Relaxed structures: Cu8Sb

Films of Cu8Sb were cut with (100) or (110) faces. Each has the bulk's composition, and bare surfaces. The in-plane lattice was held at the bulk's, and all atoms relaxed.

Cu8Sb (I4/mmm), relaxed in r2SCAN+SOC:
{"group": "I4/mmm", "cell": {"a": 7.805, "c": 3.751}, "sites": [["Cu", "8h", 0.1744, 0.1744, 0.5], ["Cu", "8i", 0, 0.3417, 0], ["Sb", "2a", 0, 0, 0]]}

The (100) surface of Cu8Sb (I4/mmm), 7.8 Å film, relaxed in r2SCAN:
18
Lattice="7.803 0 0 0 3.7539 0 0 0 19.6099" pbc="T T F"
Cu 2.329 0 6.674
Cu 5.474 0 6.674
Cu 0 0 6.988
Sb 3.901 1.877 7.353
Cu 1.242 1.877 7.972
Cu 6.561 1.877 7.972
Cu 2.566 0 9.177
Cu 5.237 0 9.177
Cu 0 0 9.408
Cu 3.901 1.877 10.202
Cu 1.336 1.877 10.433
Cu 6.467 1.877 10.433
Cu 2.66 0 11.638
Cu 5.143 0 11.638
Sb 0 0 12.257
Cu 3.901 1.877 12.622
Cu 1.572 1.877 12.936
Cu 6.231 1.877 12.936

The (100) surface of Cu8Sb (I4/mmm), 7.8 Å film, relaxed in PBEsol:
18
Lattice="7.7885 0 0 0 3.7134 0 0 0 19.6099" pbc="T T F"
Cu 2.339 0 6.679
Cu 5.45 0 6.679
Cu 0 0 6.928
Sb 3.894 1.857 7.433
Cu 1.235 1.857 7.955
Cu 6.554 1.857 7.955
Cu 2.563 0 9.192
Cu 5.226 0 9.192
Cu 0 0 9.361
Cu 3.894 1.857 10.249
Cu 1.332 1.857 10.418
Cu 6.457 1.857 10.418
Cu 2.66 0 11.655
Cu 5.129 0 11.655
Sb 0 0 12.177
Cu 3.894 1.857 12.682
Cu 1.555 1.857 12.931
Cu 6.233 1.857 12.931

The (100) surface of Cu8Sb (I4/mmm), 7.8 Å film, relaxed in r2SCAN+SOC:
18
Lattice="7.8032 0 0 0 3.753 0 0 0 19.6099" pbc="T T F"
Cu 2.328 0 6.675
Cu 5.475 0 6.675
Cu 0 0 6.987
Sb 3.902 1.877 7.35
Cu 1.242 1.877 7.972
Cu 6.561 1.877 7.972
Cu 2.566 0 9.177
Cu 5.238 0 9.177
Cu 0 0 9.408
Cu 3.902 1.877 10.202
Cu 1.336 1.877 10.433
Cu 6.467 1.877 10.433
Cu 2.659 0 11.638
Cu 5.144 0 11.638
Sb 0 0 12.26
Cu 3.902 1.877 12.623
Cu 1.573 1.877 12.935
Cu 6.23 1.877 12.935

The (110) surface of Cu8Sb (I4/mmm), 11.0 Å film, relaxed in r2SCAN:
18
Lattice="3.7539 0 0 -1.877 5.5175 0 0 0 22.3478" pbc="T T F"
Cu 0 0 6.571
Cu 1.877 1.943 6.635
Cu 0 3.575 6.635
Sb 1.877 0 8.393
Cu 0 1.915 8.464
Cu 1.877 3.603 8.464
Cu 0 0 10.333
Cu 1.877 1.875 10.308
Cu 0 3.643 10.308
Cu 1.877 0 12.015
Cu 0 1.875 12.04
Cu 1.877 3.643 12.04
Cu 1.877 1.915 13.883
Cu 0 3.603 13.883
Sb 0 0 13.955
Cu 0 1.943 15.713
Cu 1.877 3.575 15.713
Cu 1.877 0 15.777

The (110) surface of Cu8Sb (I4/mmm), 11.0 Å film, relaxed in PBEsol:
18
Lattice="3.7134 0 0 -1.8567 5.5073 0 0 0 22.3478" pbc="T T F"
Cu 0 0 6.566
Cu 1.857 1.927 6.64
Cu 0 3.58 6.64
Sb 1.857 0 8.402
Cu 0 1.913 8.466
Cu 1.857 3.594 8.466
Cu 0 0 10.333
Cu 1.857 1.87 10.308
Cu 0 3.638 10.308
Cu 1.857 0 12.015
Cu 0 1.87 12.04
Cu 1.857 3.638 12.04
Sb 0 0 13.946
Cu 1.857 1.913 13.881
Cu 0 3.594 13.881
Cu 0 1.927 15.708
Cu 1.857 3.58 15.708
Cu 1.857 0 15.782

The (110) surface of Cu8Sb (I4/mmm), 11.0 Å film, relaxed in r2SCAN+SOC:
18
Lattice="3.753 0 0 -1.8765 5.5177 0 0 0 22.3478" pbc="T T F"
Cu 0 0 6.57
Cu 1.877 1.943 6.634
Cu 0 3.575 6.634
Sb 1.877 0 8.393
Cu 0 1.915 8.464
Cu 1.877 3.603 8.464
Cu 0 0 10.333
Cu 1.877 1.875 10.307
Cu 0 3.643 10.307
Cu 1.877 0 12.015
Cu 0 1.875 12.04
Cu 1.877 3.643 12.04
Cu 1.877 1.915 13.884
Cu 0 3.603 13.884
Sb 0 0 13.955
Cu 0 1.943 15.714
Cu 1.877 3.575 15.714
Cu 1.877 0 15.778
